Trigonal Ga3Al2Sb4As from first principles

This crystal was derived from Ga3Al2P4As (R3m; itself made from GaP by substitution) by replacing P by Sb.

PBE: plane-wave DFT, gave the structure
PET-OMAD-S: machine-learned potential, relaxed for itself

Computing times, on virtual CPUs of a shared Intel Xeon (Granite Rapids) server
Method | k-points | One run
PBE | 8×8×8 | 4.6 min on 2 CPUs
r2SCAN+SOC | 8×8×8 | 12 min on 4 CPUs
HSE06 | 5×5×5 | 4.5 min on 8 CPUs
PET-OMAD-S | n/a | under 1 s on 1 CPU
One run is the wall time to compute the 10-atom cell from scratch, at fixed geometry with those k-points, plus any analysis of its bands, orbitals and charges, which differs between methods.

The density of states is a broadened average over interpolated bands, and can be 20% or more from the value at the Fermi level itself. The orbitals' densities at the program's own Fermi level add up to more than the PBE density of states. Two such values in three are over 10% too low, and some by half.

data_Ga3Al2Sb4As
_symmetry_space_group_name_H-M 'R3m'
_symmetry_Int_Tables_number 160
_cell_length_a 4.339
_cell_length_b 4.339
_cell_length_c 53.031
_cell_angle_alpha 90
_cell_angle_beta 90
_cell_angle_gamma 120
loop_
_atom_site_label
_atom_site_fract_x
_atom_site_fract_y
_atom_site_fract_z
Al1 0 0 0.9985
Al2 0 0 0.2029
Sb1 0 0 0.0494
Sb2 0 0 0.4507
Sb3 0 0 0.8521
Sb4 0 0 0.6479
Ga1 0 0 0.4002
Ga2 0 0 0.8015
Ga3 0 0 0.597
As1 0 0 0.2498

Formation energy (eV/atom): PBE gives −0.190, PET-OMAD-S gives −0.143
Volume per atom (Å³): PBE gives 28.82, PET-OMAD-S gives 27.60
Bulk modulus (GPa): PET-OMAD-S gives 51
Density of states at E_F (states/eV per atom): PBE gives 0.03

It has no band gap in PBE, and the states at the Fermi level are mainly Sb p.

At 0 K, PET-OMAD-S finds no imaginary vibration in a supercell of 40 atoms.